Relaxed structures: CrPd9Au2

In CrPd9Au2, every Cr atom was replaced by Nb, Mo or W. Each began in the structure of CrPd9Au2, and the atoms and the lattice relaxed within its symmetry.

CrPd9Au2 (I4/mmm), spin-polarized, relaxed in r2SCAN (VASP):
{"group": "I4/mmm", "cell": {"a": 5.575, "c": 23.698}, "sites": [["Au", "4e", 0, 0, 0.2503], ["Au", "4e", 0, 0, 0.4173], ["Cr", "4e", 0, 0, 0.0829], ["Pd", "4d", 0, 0.5, 0.25], ["Pd", "8g", 0, 0.5, 0.0823], ["Pd", "8h", 0.2446, 0.2446, 0], ["Pd", "16m", 0.247, 0.247, 0.1649]]}

CrPd9Au2 (I4/mmm), spin-polarized, relaxed in PBEsol (VASP):
{"group": "I4/mmm", "cell": {"a": 5.523, "c": 23.289}, "sites": [["Au", "4e", 0, 0, 0.2509], ["Au", "4e", 0, 0, 0.4177], ["Cr", "4e", 0, 0, 0.0829], ["Pd", "4d", 0, 0.5, 0.25], ["Pd", "8g", 0, 0.5, 0.0822], ["Pd", "8h", 0.2429, 0.2429, 0], ["Pd", "16m", 0.2459, 0.2459, 0.1645]]}

NbPd9Au2 (I4/mmm), relaxed in PBEsol (VASP):
{"group": "I4/mmm", "cell": {"a": 5.58, "c": 23.248}, "sites": [["Au", "4e", 0, 0, 0.25], ["Au", "4e", 0, 0, 0.4169], ["Nb", "4e", 0, 0, 0.0843], ["Pd", "4d", 0, 0.5, 0.25], ["Pd", "8g", 0, 0.5, 0.0821], ["Pd", "8h", 0.2431, 0.2431, 0], ["Pd", "16m", 0.2464, 0.2464, 0.1646]]}

WPd9Au2 (I4/mmm), relaxed in PBEsol (VASP):
{"group": "I4/mmm", "cell": {"a": 5.572, "c": 23.119}, "sites": [["Au", "4e", 0, 0, 0.2512], ["Au", "4e", 0, 0, 0.418], ["Pd", "4d", 0, 0.5, 0.25], ["Pd", "8g", 0, 0.5, 0.0815], ["Pd", "8h", 0.2398, 0.2398, 0], ["Pd", "16m", 0.2445, 0.2445, 0.1636], ["W", "4e", 0, 0, 0.085]]}
